Relaxed structures: Ta2CrC3

In Ta2CrC3, one Cr atom in 8 was replaced by Cu, Nb or Hf. All runs used one cell of 48 atoms, in which the atoms and the lattice relaxed.

Ta2CrC3 (P-3m1), spin-polarized, relaxed in r2SCAN:
{"group": "P-3m1", "cell": {"a": 3.132, "c": 14.851}, "sites": [["C", "2c", 0, 0, 0.2586], ["C", "2d", "1/3", "2/3", 0.4154], ["C", "2d", "1/3", "2/3", 0.9126], ["Cr", "2d", "1/3", "2/3", 0.6626], ["Ta", "1a", 0, 0, 0], ["Ta", "1b", 0, 0, 0.5], ["Ta", "2d", "1/3", "2/3", 0.176]]}

Ta2CrC3 (P-3m1), spin-polarized, relaxed in PBEsol:
{"group": "P-3m1", "cell": {"a": 3.1, "c": 14.631}, "sites": [["C", "2c", 0, 0, 0.2639], ["C", "2d", "1/3", "2/3", 0.0887], ["C", "2d", "1/3", "2/3", 0.5864], ["Cr", "2d", "1/3", "2/3", 0.3374], ["Ta", "1a", 0, 0, 0], ["Ta", "1b", 0, 0, 0.5], ["Ta", "2d", "1/3", "2/3", 0.8223]]}

Ta2CrC3 (P-3m1), spin-polarized, relaxed in HSE06:
{"group": "P-3m1", "cell": {"a": 3.127, "c": 14.861}, "sites": [["C", "2c", 0, 0, 0.2571], ["C", "2d", "1/3", "2/3", 0.4158], ["C", "2d", "1/3", "2/3", 0.9129], ["Cr", "2d", "1/3", "2/3", 0.6625], ["Ta", "1a", 0, 0, 0], ["Ta", "1b", 0, 0, 0.5], ["Ta", "2d", "1/3", "2/3", 0.1757]]}

Cu substituting for Cr in Ta2CrC3 (P-3m1), 1 in 8, spin-polarized, relaxed in r2SCAN:
{"group": "P3m1", "cell": {"a": 6.269, "c": 14.849}, "sites": [["C", "1a", 0, 0, 0.0874], ["C", "1a", 0, 0, 0.5841], ["C", "1b", "1/3", "2/3", 0.4145], ["C", "1b", "1/3", "2/3", 0.9124], ["C", "1c", "2/3", "1/3", 0.2588], ["C", "1c", "2/3", "1/3", 0.7416], ["C", "3d", 0.0005, 0.5003, 0.5854], ["C", "3d", 0.1668, 0.3336, 0.7413], ["C", "3d", 0.1695, 0.339, 0.2561], ["C", "3d", 0.3336, 0.1668, 0.9124], ["C", "3d", 0.3417, 0.1709, 0.417], ["C", "3d", 0.5003, 0.0007, 0.0868], ["Cr", "1b", "1/3", "2/3", 0.6625], ["Cr", "3d", 0.3329, 0.1665, 0.6622], ["Cr", "3d", 0.5009, 0.0017, 0.338], ["Cu", "1a", 0, 0, 0.3412], ["Ta", "1a", 0, 0, 0.8226], ["Ta", "1b", "1/3", "2/3", 0.174], ["Ta", "1c", "2/3", "1/3", 0.0011], ["Ta", "1c", "2/3", "1/3", 0.5036], ["Ta", "3d", 0.0004, 0.5002, 0.824], ["Ta", "3d", 0.1662, 0.3324, 0.4989], ["Ta", "3d", 0.1669, 0.3337, 0.9994], ["Ta", "3d", 0.3317, 0.1658, 0.1774]]}

Cu substituting for Cr in Ta2CrC3 (P-3m1), 1 in 8, spin-polarized, relaxed in PBEsol:
{"group": "P3m1", "cell": {"a": 6.212, "c": 14.62}, "sites": [["C", "1a", 0, 0, 0.0886], ["C", "1a", 0, 0, 0.5855], ["C", "1b", "1/3", "2/3", 0.4128], ["C", "1b", "1/3", "2/3", 0.9112], ["C", "1c", "2/3", "1/3", 0.2638], ["C", "1c", "2/3", "1/3", 0.7359], ["C", "3d", 0.0027, 0.5013, 0.5871], ["C", "3d", 0.1667, 0.3333, 0.7364], ["C", "3d", 0.1703, 0.3406, 0.2618], ["C", "3d", 0.3342, 0.1671, 0.9111], ["C", "3d", 0.3435, 0.1717, 0.4152], ["C", "3d", 0.5004, 0.0009, 0.0883], ["Cr", "1b", "1/3", "2/3", 0.6594], ["Cr", "3d", 0.3293, 0.1646, 0.6636], ["Cr", "3d", 0.5015, 0.0029, 0.3375], ["Cu", "1a", 0, 0, 0.3412], ["Ta", "1a", 0, 0, 0.8219], ["Ta", "1b", "1/3", "2/3", 0.1739], ["Ta", "1c", "2/3", "1/3", 0.0016], ["Ta", "1c", "2/3", "1/3", 0.5057], ["Ta", "3d", 0.0009, 0.5004, 0.8219], ["Ta", "3d", 0.166, 0.332, 0.4983], ["Ta", "3d", 0.1669, 0.3337, 0.9996], ["Ta", "3d", 0.3319, 0.1659, 0.1788]]}

Cu substituting for Cr in Ta2CrC3 (P-3m1), 1 in 8, spin-polarized, relaxed in HSE06:
{"group": "P3m1", "cell": {"a": 6.259, "c": 14.871}, "sites": [["C", "1a", 0, 0, 0.0872], ["C", "1a", 0, 0, 0.5836], ["C", "1b", "1/3", "2/3", 0.4153], ["C", "1b", "1/3", "2/3", 0.9129], ["C", "1c", "2/3", "1/3", 0.2572], ["C", "1c", "2/3", "1/3", 0.7431], ["C", "3d", 0.0002, 0.5001, 0.5849], ["C", "3d", 0.1667, 0.3334, 0.7431], ["C", "3d", 0.1695, 0.339, 0.2543], ["C", "3d", 0.3335, 0.1668, 0.9127], ["C", "3d", 0.3417, 0.1709, 0.4178], ["C", "3d", 0.5003, 0.0007, 0.0862], ["Cr", "1b", "1/3", "2/3", 0.662], ["Cr", "3d", 0.3331, 0.1666, 0.6623], ["Cr", "3d", 0.5008, 0.0016, 0.3382], ["Cu", "1a", 0, 0, 0.3404], ["Ta", "1a", 0, 0, 0.8238], ["Ta", "1b", "1/3", "2/3", 0.1744], ["Ta", "1c", "2/3", "1/3", 0.0003], ["Ta", "1c", "2/3", "1/3", 0.5031], ["Ta", "3d", 0.166, 0.3321, 0.4989], ["Ta", "3d", 0.1668, 0.3335, 0.9995], ["Ta", "3d", 0.3316, 0.1658, 0.1767], ["Ta", "3d", 0.5, 0, 0.8243]]}

Nb substituting for Cr in Ta2CrC3 (P-3m1), 1 in 8, spin-polarized, relaxed in r2SCAN:
{"group": "P3m1", "cell": {"a": 6.266, "c": 14.988}, "sites": [["C", "1a", 0, 0, 0.0853], ["C", "1a", 0, 0, 0.5869], ["C", "1b", "1/3", "2/3", 0.4183], ["C", "1b", "1/3", "2/3", 0.9115], ["C", "1c", "2/3", "1/3", 0.2562], ["C", "1c", "2/3", "1/3", 0.742], ["C", "3d", 0.0001, 0.5, 0.0847], ["C", "3d", 0.0005, 0.5002, 0.5873], ["C", "3d", 0.1666, 0.3331, 0.7423], ["C", "3d", 0.169, 0.3381, 0.2553], ["C", "3d", 0.3331, 0.1666, 0.9116], ["C", "3d", 0.3377, 0.1689, 0.4191], ["Cr", "1b", "1/3", "2/3", 0.6646], ["Cr", "3d", 0.0007, 0.5004, 0.3377], ["Cr", "3d", 0.3336, 0.1668, 0.664], ["Nb", "1a", 0, 0, 0.3369], ["Ta", "1a", 0, 0, 0.824], ["Ta", "1b", "1/3", "2/3", 0.174], ["Ta", "1c", "2/3", "1/3", 0.502], ["Ta", "1c", "2/3", "1/3", 0.9973], ["Ta", "3d", 0.1671, 0.3342, 0.9995], ["Ta", "3d", 0.168, 0.336, 0.5057], ["Ta", "3d", 0.3374, 0.1687, 0.1699], ["Ta", "3d", 0.5, 0, 0.8231]]}

Nb substituting for Cr in Ta2CrC3 (P-3m1), 1 in 8, spin-polarized, relaxed in PBEsol:
{"group": "P3m1", "cell": {"a": 6.211, "c": 14.758}, "sites": [["C", "1a", 0, 0, 0.0864], ["C", "1a", 0, 0, 0.5891], ["C", "1b", "1/3", "2/3", 0.4157], ["C", "1b", "1/3", "2/3", 0.9102], ["C", "1c", "2/3", "1/3", 0.2621], ["C", "1c", "2/3", "1/3", 0.7374], ["C", "3d", 0.1667, 0.3333, 0.737], ["C", "3d", 0.1709, 0.3419, 0.259], ["C", "3d", 0.3328, 0.1664, 0.9102], ["C", "3d", 0.3412, 0.1706, 0.4183], ["C", "3d", 0.5, 0, 0.5895], ["C", "3d", 0.5003, 0.0006, 0.0857], ["Cr", "1b", "1/3", "2/3", 0.6665], ["Cr", "3d", 0.3342, 0.1671, 0.6631], ["Cr", "3d", 0.5, 0, 0.3374], ["Nb", "1a", 0, 0, 0.3384], ["Ta", "1a", 0, 0, 0.8216], ["Ta", "1b", "1/3", "2/3", 0.1743], ["Ta", "1c", "2/3", "1/3", 0.5028], ["Ta", "1c", "2/3", "1/3", 0.9976], ["Ta", "3d", 0.167, 0.334, 0.9986], ["Ta", "3d", 0.1684, 0.3367, 0.5051], ["Ta", "3d", 0.3375, 0.1687, 0.1732], ["Ta", "3d", 0.5, 0.0001, 0.822]]}

Hf substituting for Cr in Ta2CrC3 (P-3m1), 1 in 8, spin-polarized, relaxed in r2SCAN:
{"group": "P3m1", "cell": {"a": 6.275, "c": 15.021}, "sites": [["C", "1a", 0, 0, 0.0844], ["C", "1a", 0, 0, 0.5877], ["C", "1b", "1/3", "2/3", 0.419], ["C", "1b", "1/3", "2/3", 0.9112], ["C", "1c", "2/3", "1/3", 0.2555], ["C", "1c", "2/3", "1/3", 0.7425], ["C", "3d", 0.001, 0.5005, 0.5882], ["C", "3d", 0.1665, 0.3331, 0.7427], ["C", "3d", 0.1704, 0.3408, 0.2535], ["C", "3d", 0.3333, 0.1666, 0.9113], ["C", "3d", 0.341, 0.1705, 0.4208], ["C", "3d", 0.5003, 0.0005, 0.0839], ["Cr", "1b", "1/3", "2/3", 0.6654], ["Cr", "3d", 0.0013, 0.5006, 0.3376], ["Cr", "3d", 0.3333, 0.1666, 0.6644], ["Hf", "1a", 0, 0, 0.3372], ["Ta", "1a", 0, 0, 0.8235], ["Ta", "1b", "1/3", "2/3", 0.1719], ["Ta", "1c", "2/3", "1/3", 0.5039], ["Ta", "1c", "2/3", "1/3", 0.9972], ["Ta", "3d", 0, 0.5, 0.8232], ["Ta", "3d", 0.1671, 0.3343, 0.9989], ["Ta", "3d", 0.1682, 0.3364, 0.5064], ["Ta", "3d", 0.3377, 0.1689, 0.1692]]}

Hf substituting for Cr in Ta2CrC3 (P-3m1), 1 in 8, spin-polarized, relaxed in PBEsol:
{"group": "P3m1", "cell": {"a": 6.218, "c": 14.795}, "sites": [["C", "1a", 0, 0, 0.0856], ["C", "1a", 0, 0, 0.5899], ["C", "1b", "1/3", "2/3", 0.4161], ["C", "1b", "1/3", "2/3", 0.91], ["C", "1c", "2/3", "1/3", 0.2614], ["C", "1c", "2/3", "1/3", 0.7379], ["C", "3d", 0.0007, 0.5003, 0.5904], ["C", "3d", 0.1666, 0.3333, 0.7374], ["C", "3d", 0.1721, 0.3443, 0.2574], ["C", "3d", 0.3329, 0.1664, 0.91], ["C", "3d", 0.3442, 0.1721, 0.4199], ["C", "3d", 0.5005, 0.0011, 0.0849], ["Cr", "1b", "1/3", "2/3", 0.6665], ["Cr", "3d", 0.3345, 0.1673, 0.6637], ["Cr", "3d", 0.5001, 0.0001, 0.3375], ["Hf", "1a", 0, 0, 0.3386], ["Ta", "1a", 0, 0, 0.8215], ["Ta", "1b", "1/3", "2/3", 0.1725], ["Ta", "1c", "2/3", "1/3", 0.5046], ["Ta", "1c", "2/3", "1/3", 0.9973], ["Ta", "3d", 0.0002, 0.5001, 0.8221], ["Ta", "3d", 0.1671, 0.3341, 0.9981], ["Ta", "3d", 0.1685, 0.3369, 0.5057], ["Ta", "3d", 0.3376, 0.1688, 0.1724]]}

Hf substituting for Cr in Ta2CrC3 (P-3m1), 1 in 8, spin-polarized, relaxed in HSE06:
{"group": "P3m1", "cell": {"a": 6.264, "c": 15.029}, "sites": [["C", "1a", 0, 0, 0.0842], ["C", "1a", 0, 0, 0.5872], ["C", "1b", "1/3", "2/3", 0.4195], ["C", "1b", "1/3", "2/3", 0.9114], ["C", "1c", "2/3", "1/3", 0.2539], ["C", "1c", "2/3", "1/3", 0.7438], ["C", "3d", 0.0015, 0.5008, 0.5877], ["C", "3d", 0.1665, 0.333, 0.744], ["C", "3d", 0.17, 0.34, 0.2521], ["C", "3d", 0.3332, 0.1666, 0.9114], ["C", "3d", 0.3402, 0.1701, 0.4215], ["C", "3d", 0.5004, 0.0007, 0.0835], ["Cr", "1b", "1/3", "2/3", 0.665], ["Cr", "3d", 0.0007, 0.5004, 0.3375], ["Cr", "3d", 0.3333, 0.1667, 0.6647], ["Hf", "1a", 0, 0, 0.337], ["Ta", "1a", 0, 0, 0.8241], ["Ta", "1b", "1/3", "2/3", 0.1704], ["Ta", "1c", "2/3", "1/3", 0.505], ["Ta", "1c", "2/3", "1/3", 0.9976], ["Ta", "3d", 0.0002, 0.5001, 0.8238], ["Ta", "3d", 0.167, 0.3339, 0.9989], ["Ta", "3d", 0.1681, 0.3363, 0.5064], ["Ta", "3d", 0.3372, 0.1686, 0.1686]]}
